Relaxed structures: Ca3SiO

In Ca3SiO, one Si atom in 7 was replaced by Ge, Sn or Sb. All runs used one cell of 35 atoms, in which the atoms and the lattice relaxed.

Ca3SiO (Pm-3m), relaxed in r2SCAN+SOC:
{"group": "Pm-3m", "cell": {"a": 4.696}, "sites": [["Ca", "3c", 0, 0.5, 0.5], ["O", "1b", 0.5, 0.5, 0.5], ["Si", "1a", 0, 0, 0]]}

Ca3SiO (Pm-3m), relaxed in HISS:
{"group": "Pm-3m", "cell": {"a": 4.694}, "sites": [["Ca", "3c", 0, 0.5, 0.5], ["O", "1b", 0.5, 0.5, 0.5], ["Si", "1a", 0, 0, 0]]}

Ge substituting for Si in Ca3SiO (Pm-3m), 1 in 7, relaxed in r2SCAN:
{"group": "R-3", "cell": {"a": 17.576, "c": 8.136}, "sites": [["Ca", "9e", 0, 0.5, 0], ["Ca", "18f", 0.0238, 0.4047, 0.3332], ["Ca", "18f", 0.0238, 0.9047, 0.3335], ["Ca", "18f", 0.0715, 0.2145, 0.9999], ["Ge", "3a", 0, 0, 0], ["O", "3b", 0, 0, 0.5], ["O", "18f", 0.0476, 0.8095, 0.1667], ["Si", "18f", 0.0476, 0.8095, 0.6666]]}

Ge substituting for Si in Ca3SiO (Pm-3m), 1 in 7, relaxed in PBEsol:
{"group": "R-3", "cell": {"a": 17.433, "c": 8.07}, "sites": [["Ca", "9e", 0, 0.5, 0], ["Ca", "18f", 0.0238, 0.4047, 0.3331], ["Ca", "18f", 0.0239, 0.9047, 0.3337], ["Ca", "18f", 0.0716, 0.2146, 0.9999], ["Ge", "3a", 0, 0, 0], ["O", "3b", 0, 0, 0.5], ["O", "18f", 0.0476, 0.8095, 0.1667], ["Si", "18f", 0.0476, 0.8095, 0.6666]]}

Ge substituting for Si in Ca3SiO (Pm-3m), 1 in 7, relaxed in r2SCAN+SOC:
{"group": "R-3", "cell": {"a": 17.575, "c": 8.136}, "sites": [["Ca", "9e", 0, 0.5, 0], ["Ca", "18f", 0.0238, 0.4047, 0.3332], ["Ca", "18f", 0.0239, 0.9047, 0.3335], ["Ca", "18f", 0.0715, 0.2145, 0.9999], ["Ge", "3a", 0, 0, 0], ["O", "3b", 0, 0, 0.5], ["O", "18f", 0.0476, 0.8095, 0.1667], ["Si", "18f", 0.0476, 0.8095, 0.6666]]}

Ge substituting for Si in Ca3SiO (Pm-3m), 1 in 7, relaxed in HISS:
{"group": "R-3", "cell": {"a": 17.57, "c": 8.134}, "sites": [["Ca", "9e", 0, 0.5, 0], ["Ca", "18f", 0.0238, 0.4047, 0.3331], ["Ca", "18f", 0.0239, 0.9047, 0.3336], ["Ca", "18f", 0.0716, 0.2146, 0.9999], ["Ge", "3a", 0, 0, 0], ["O", "3b", 0, 0, 0.5], ["O", "18f", 0.0476, 0.8095, 0.1667], ["Si", "18f", 0.0476, 0.8095, 0.6666]]}

Ge substituting for Si in Ca3SiO (Pm-3m), 1 in 7, relaxed in HSE06:
{"group": "R-3", "cell": {"a": 17.6, "c": 8.147}, "sites": [["Ca", "9e", 0, 0.5, 0], ["Ca", "18f", 0.0238, 0.4047, 0.3331], ["Ca", "18f", 0.0239, 0.9047, 0.3336], ["Ca", "18f", 0.0716, 0.2147, 0.9999], ["Ge", "3a", 0, 0, 0], ["O", "3b", 0, 0, 0.5], ["O", "18f", 0.0476, 0.8095, 0.1667], ["Si", "18f", 0.0477, 0.8095, 0.6666]]}

Sn substituting for Si in Ca3SiO (Pm-3m), 1 in 7, relaxed in r2SCAN:
{"group": "R-3", "cell": {"a": 17.636, "c": 8.165}, "sites": [["Ca", "9e", 0, 0.5, 0], ["Ca", "18f", 0.0241, 0.4041, 0.3314], ["Ca", "18f", 0.0244, 0.904, 0.336], ["Ca", "18f", 0.0727, 0.2172, 0.9989], ["O", "3b", 0, 0, 0.5], ["O", "18f", 0.0477, 0.809, 0.1673], ["Si", "18f", 0.0478, 0.8093, 0.6661], ["Sn", "3a", 0, 0, 0]]}

Sn substituting for Si in Ca3SiO (Pm-3m), 1 in 7, relaxed in PBEsol:
{"group": "R-3", "cell": {"a": 17.488, "c": 8.096}, "sites": [["Ca", "9e", 0, 0.5, 0], ["Ca", "18f", 0.0241, 0.4042, 0.3316], ["Ca", "18f", 0.0243, 0.9039, 0.3361], ["Ca", "18f", 0.0727, 0.2172, 0.9991], ["O", "3b", 0, 0, 0.5], ["O", "18f", 0.0477, 0.809, 0.1672], ["Si", "18f", 0.0478, 0.8093, 0.6663], ["Sn", "3a", 0, 0, 0]]}

Sn substituting for Si in Ca3SiO (Pm-3m), 1 in 7, relaxed in r2SCAN+SOC:
{"group": "R-3", "cell": {"a": 17.635, "c": 8.164}, "sites": [["Ca", "9e", 0, 0.5, 0], ["Ca", "18f", 0.0241, 0.4041, 0.3312], ["Ca", "18f", 0.0245, 0.9041, 0.336], ["Ca", "18f", 0.0728, 0.2172, 0.9988], ["O", "3b", 0, 0, 0.5], ["O", "18f", 0.0478, 0.809, 0.1673], ["Si", "18f", 0.0478, 0.8093, 0.6661], ["Sn", "3a", 0, 0, 0]]}

Sn substituting for Si in Ca3SiO (Pm-3m), 1 in 7, relaxed in HISS:
{"group": "R-3", "cell": {"a": 17.63, "c": 8.163}, "sites": [["Ca", "9e", 0, 0.5, 0], ["Ca", "18f", 0.0241, 0.4041, 0.3313], ["Ca", "18f", 0.0245, 0.9041, 0.336], ["Ca", "18f", 0.0728, 0.2172, 0.9989], ["O", "3b", 0, 0, 0.5], ["O", "18f", 0.0478, 0.8089, 0.1673], ["Si", "18f", 0.0479, 0.8093, 0.6661], ["Sn", "3a", 0, 0, 0]]}

Sn substituting for Si in Ca3SiO (Pm-3m), 1 in 7, relaxed in HSE06:
{"group": "R-3", "cell": {"a": 17.658, "c": 8.176}, "sites": [["Ca", "9e", 0, 0.5, 0], ["Ca", "18f", 0.0241, 0.4041, 0.3312], ["Ca", "18f", 0.0245, 0.9041, 0.336], ["Ca", "18f", 0.0728, 0.2172, 0.9988], ["O", "3b", 0, 0, 0.5], ["O", "18f", 0.0478, 0.8089, 0.1673], ["Si", "18f", 0.0478, 0.8093, 0.6662], ["Sn", "3a", 0, 0, 0]]}

Sb substituting for Si in Ca3SiO (Pm-3m), 1 in 7, relaxed in r2SCAN:
{"group": "R-3", "cell": {"a": 17.609, "c": 8.154}, "sites": [["Ca", "9e", 0, 0.5, 0], ["Ca", "18f", 0.0244, 0.4039, 0.3299], ["Ca", "18f", 0.0251, 0.9036, 0.3383], ["Ca", "18f", 0.0739, 0.2195, 0.9978], ["O", "3b", 0, 0, 0.5], ["O", "18f", 0.0476, 0.8095, 0.167], ["Sb", "3a", 0, 0, 0], ["Si", "18f", 0.0474, 0.81, 0.6678]]}

Sb substituting for Si in Ca3SiO (Pm-3m), 1 in 7, relaxed in PBEsol:
{"group": "R-3", "cell": {"a": 17.467, "c": 8.087}, "sites": [["Ca", "9e", 0, 0.5, 0], ["Ca", "18f", 0.0244, 0.404, 0.33], ["Ca", "18f", 0.0251, 0.9037, 0.3382], ["Ca", "18f", 0.0738, 0.2193, 0.9979], ["O", "3b", 0, 0, 0.5], ["O", "18f", 0.0476, 0.8095, 0.1669], ["Sb", "3a", 0, 0, 0], ["Si", "18f", 0.0474, 0.81, 0.6679]]}

Sb substituting for Si in Ca3SiO (Pm-3m), 1 in 7, relaxed in r2SCAN+SOC:
{"group": "R-3", "cell": {"a": 17.608, "c": 8.153}, "sites": [["Ca", "9e", 0, 0.5, 0], ["Ca", "18f", 0.0244, 0.404, 0.3299], ["Ca", "18f", 0.0252, 0.9036, 0.3383], ["Ca", "18f", 0.0739, 0.2195, 0.9978], ["O", "3b", 0, 0, 0.5], ["O", "18f", 0.0476, 0.8095, 0.167], ["Sb", "3a", 0, 0, 0], ["Si", "18f", 0.0474, 0.81, 0.6679]]}
